Relaxed structures: Cd4ZnSeTe4

Films of Cd4ZnSeTe4 with (11-20) faces were cut to different thicknesses. Each has the bulk's composition, and bare surfaces. Indices refer to the conventional cell of the ordered crystal (R3m). The in-plane lattice was held at the bulk's, and all atoms relaxed.

The (11-20) surface of Cd4ZnSeTe4 (R3m), 4.5 Å film, relaxed in r2SCAN (VASP):
20
Lattice="18.6695 0.0035 0 -1.0915 7.7371 0 0 0 15.2364" pbc="T T F"
Te 12.998 6.039 6.135
Te 9.64 2.796 6.166
Te 2.006 4.426 6.153
Se 17.368 1.368 6.438
Te 5.487 7.532 6.414
Zn 7.369 2.139 7.243
Cd 10.556 5.214 7.225
Cd 15.01 0.657 7.318
Cd -0.441 3.69 7.273
Cd 2.956 6.774 7.329
Cd 3.502 2.906 7.908
Cd 14.464 4.526 7.918
Cd 11.102 1.345 8.011
Zn 6.824 6.007 7.993
Cd -0.987 7.559 7.964
Te 6.033 3.663 8.823
Se 16.822 5.236 8.798
Te 2.552 0.558 9.084
Te 13.544 2.171 9.101
Te 9.094 6.665 9.071

The (11-20) surface of Cd4ZnSeTe4 (R3m), 4.5 Å film, relaxed in PBEsol (VASP):
20
Lattice="18.4928 0.0018 0 -1.0819 7.6689 0 0 0 15.2364" pbc="T T F"
Te 12.88 5.984 6.139
Te 9.554 2.772 6.17
Te 1.987 4.38 6.156
Se 17.21 1.341 6.421
Te 5.428 7.472 6.399
Cd 10.459 5.171 7.229
Cd 14.868 0.656 7.317
Zn 7.297 2.127 7.256
Cd -0.444 3.651 7.271
Cd 2.92 6.715 7.321
Cd 3.461 2.881 7.915
Cd 14.327 4.49 7.92
Cd 11 1.336 8.008
Zn 6.756 5.962 7.98
Cd -0.984 7.486 7.965
Te 5.969 3.637 8.838
Se 16.67 5.176 8.815
Te 2.528 0.545 9.08
Te 13.421 2.15 9.098
Te 9.013 6.607 9.067

The (11-20) surface of Cd4ZnSeTe4 (R3m), 6.7 Å film, relaxed in r2SCAN (VASP):
30
Lattice="18.6695 0.0035 0 -1.0915 7.7371 0 0 0 17.4728" pbc="T T F"
Te 9.72 2.657 6.218
Te 2.148 4.231 6.223
Te 13.25 5.792 6.195
Te 5.638 7.4 6.446
Se 17.518 1.249 6.451
Cd 15.045 0.63 6.92
Cd 10.624 5.201 6.871
Cd 2.979 6.773 6.933
Cd -0.462 3.697 7.016
Zn 7.338 2.115 7.062
Cd 18.381 0.177 8.736
Te 2.553 0.529 8.736
Cd 10.682 1.757 8.736
Te 13.535 2.116 8.736
Cd 3.138 3.323 8.736
Te 6.019 3.648 8.736
Cd 14.179 4.905 8.736
Se 16.877 5.21 8.736
Zn 6.497 6.349 8.736
Te 9.154 6.672 8.736
Zn 7.338 2.115 10.411
Cd -0.462 3.697 10.457
Cd 2.979 6.773 10.54
Cd 15.045 0.63 10.553
Cd 10.624 5.201 10.601
Se 17.518 1.249 11.022
Te 5.638 7.4 11.027
Te 2.148 4.231 11.25
Te 9.72 2.657 11.254
Te 13.25 5.792 11.278

The (11-20) surface of Cd4ZnSeTe4 (R3m), 6.7 Å film, relaxed in PBEsol (VASP):
30
Lattice="18.4928 0.0018 0 -1.0819 7.6689 0 0 0 17.4728" pbc="T T F"
Te 9.634 2.628 6.235
Te 2.133 4.184 6.236
Te 13.134 5.731 6.213
Se 17.363 1.224 6.453
Te 5.586 7.341 6.451
Cd 10.531 5.15 6.905
Cd 14.907 0.616 6.955
Cd -0.453 3.656 7.043
Cd 2.952 6.706 6.96
Zn 7.262 2.111 7.091
Cd 18.203 0.181 8.736
Te 2.525 0.531 8.736
Cd 10.571 1.74 8.736
Te 13.397 2.101 8.736
Cd 3.096 3.3 8.736
Te 5.94 3.641 8.736
Cd 14.043 4.862 8.736
Se 16.715 5.168 8.736
Zn 6.412 6.311 8.736
Te 9.055 6.616 8.736
Zn 7.262 2.111 10.382
Cd -0.453 3.656 10.429
Cd 14.907 0.616 10.518
Cd 2.952 6.706 10.512
Cd 10.531 5.15 10.568
Se 17.363 1.224 11.02
Te 5.586 7.341 11.022
Te 9.634 2.628 11.238
Te 2.133 4.184 11.236
Te 13.134 5.731 11.26

The (11-20) surface of Cd4ZnSeTe4 (R3m), 8.9 Å film, relaxed in r2SCAN (VASP):
40
Lattice="18.6695 0.0035 0 -1.0915 7.7371 0 0 0 19.7092" pbc="T T F"
Te 9.717 2.678 6.117
Te 2.115 4.261 6.112
Te 13.204 5.817 6.076
Se 17.554 1.233 6.46
Te 5.619 7.413 6.467
Cd 15.11 0.556 7.026
Cd 10.641 5.165 6.962
Zn 7.405 2.104 7.133
Cd 2.995 6.709 7.076
Cd -0.393 3.647 7.161
Cd 10.824 1.659 8.487
Cd 3.255 3.217 8.455
Cd 14.255 4.799 8.471
Cd 18.464 0.074 8.635
Zn 6.519 6.286 8.661
Te 13.631 2.053 8.831
Te 6.073 3.604 8.799
Se 16.901 5.148 8.824
Te 9.163 6.633 8.811
Te 2.609 0.483 8.874
Te 2.064 4.351 10.835
Se 17.447 1.28 10.885
Te 9.708 2.764 10.898
Te 13.085 5.922 10.878
Te 5.527 7.473 10.91
Zn 7.065 2.418 11.048
Cd 17.918 3.943 11.074
Cd 14.801 0.93 11.238
Cd 10.279 5.528 11.223
Cd 2.709 7.085 11.254
Cd -0.939 7.515 12.548
Cd 3.541 2.84 12.633
Zn 6.859 5.973 12.576
Cd 11.187 1.297 12.747
Cd 14.565 4.424 12.683
Te 6.164 3.545 13.242
Se 17.008 5.102 13.249
Te 2.661 0.392 13.598
Te 13.75 1.949 13.633
Te 9.171 6.546 13.592

The (11-20) surface of Cd4ZnSeTe4 (R3m), 8.9 Å film, relaxed in PBEsol (VASP):
40
Lattice="18.4928 0.0018 0 -1.0819 7.6689 0 0 0 19.7092" pbc="T T F"
Te 9.629 2.644 6.139
Te 2.091 4.215 6.137
Te 13.077 5.772 6.1
Se 17.39 1.224 6.472
Te 5.57 7.33 6.477
Cd 10.543 5.108 6.997
Cd 14.966 0.554 7.069
Cd 2.969 6.638 7.111
Zn 7.333 2.07 7.168
Cd -0.396 3.62 7.199
Cd 10.724 1.641 8.494
Cd 3.225 3.187 8.463
Cd 14.111 4.771 8.482
Cd 18.29 0.087 8.643
Zn 6.461 6.225 8.669
Te 13.497 2.049 8.848
Te 6.013 3.571 8.82
Se 16.734 5.116 8.842
Te 9.081 6.573 8.829
Te 2.588 0.479 8.891
Te 2.047 4.314 10.818
Se 17.275 1.282 10.867
Te 9.622 2.739 10.88
Te 12.956 5.884 10.861
Te 5.472 7.405 10.889
Zn 7.002 2.39 11.04
Cd 17.75 3.921 11.067
Cd 14.652 0.937 11.227
Cd 10.183 5.475 11.215
Cd 2.684 7.021 11.246
Zn 6.792 5.904 12.541
Cd -0.937 7.454 12.51
Cd 3.51 2.803 12.598
Cd 14.425 4.388 12.64
Cd 11.084 1.274 12.712
Te 6.111 3.496 13.232
Se 16.849 5.058 13.237
Te 2.632 0.381 13.572
Te 13.618 1.938 13.609
Te 9.088 6.478 13.57
